Relaxed structures: Mn3Si

Films of Mn3Si with (001) faces were cut to different thicknesses. Each has the bulk's composition, and bare surfaces. The in-plane lattice was held at the bulk's, and all atoms relaxed.

The (001) surface of Mn3Si (Pmmn), 4.2 Å film, spin-polarized, relaxed in PBEsol (doubtful):
8
Lattice="4.0816 0 0 0 5.029 0 0 0 15.7731" pbc="T T F"
Mn 0 0 6.606
Si 0 2.515 6.584
Mn 2.041 1.304 7.069
Mn 2.041 3.725 7.069
Mn 0 1.21 8.704
Mn 0 3.819 8.704
Si 2.041 0 9.189
Mn 2.041 2.515 9.167

The (001) surface of Mn3Si (Pmmn), 8.5 Å film, spin-polarized, relaxed in PBEsol (doubtful):
16
Lattice="4.0816 0 0 0 5.029 0 0 0 20.0154" pbc="T T F"
Mn 2.041 1.24 6.663
Mn 2.041 3.789 6.663
Mn 0 0 7.149
Si 0 2.515 7.053
Mn 2.041 2.515 8.719
Si 2.041 0 8.789
Mn 0 1.255 9.174
Mn 0 3.774 9.174
Mn 2.041 1.26 10.841
Mn 2.041 3.769 10.841
Si 0 2.515 11.226
Mn 0 0 11.296
Mn 2.041 2.515 12.866
Si 2.041 0 12.962
Mn 0 1.274 13.352
Mn 0 3.755 13.352

The (001) surface of Mn3Si (Pmmn), 12.7 Å film, spin-polarized, relaxed in PBEsol (doubtful):
24
Lattice="4.0816 0 0 0 5.029 0 0 0 24.2576" pbc="T T F"
Mn 2.041 1.24 6.634
Mn 2.041 3.789 6.634
Si 0 2.515 7.091
Mn 0 0 7.177
Si 2.041 0 8.745
Mn 2.041 2.515 8.661
Mn 0 1.253 9.238
Mn 0 3.776 9.238
Mn 2.041 1.267 10.792
Mn 2.041 3.762 10.792
Si 0 2.515 11.338
Mn 0 0 11.415
Mn 2.041 2.515 12.843
Si 2.041 0 12.919
Mn 0 1.248 13.466
Mn 0 3.781 13.466
Mn 2.041 1.261 15.02
Mn 2.041 3.768 15.02
Si 0 2.515 15.513
Mn 0 0 15.597
Mn 2.041 2.515 17.08
Si 2.041 0 17.166
Mn 0 1.274 17.623
Mn 0 3.755 17.623
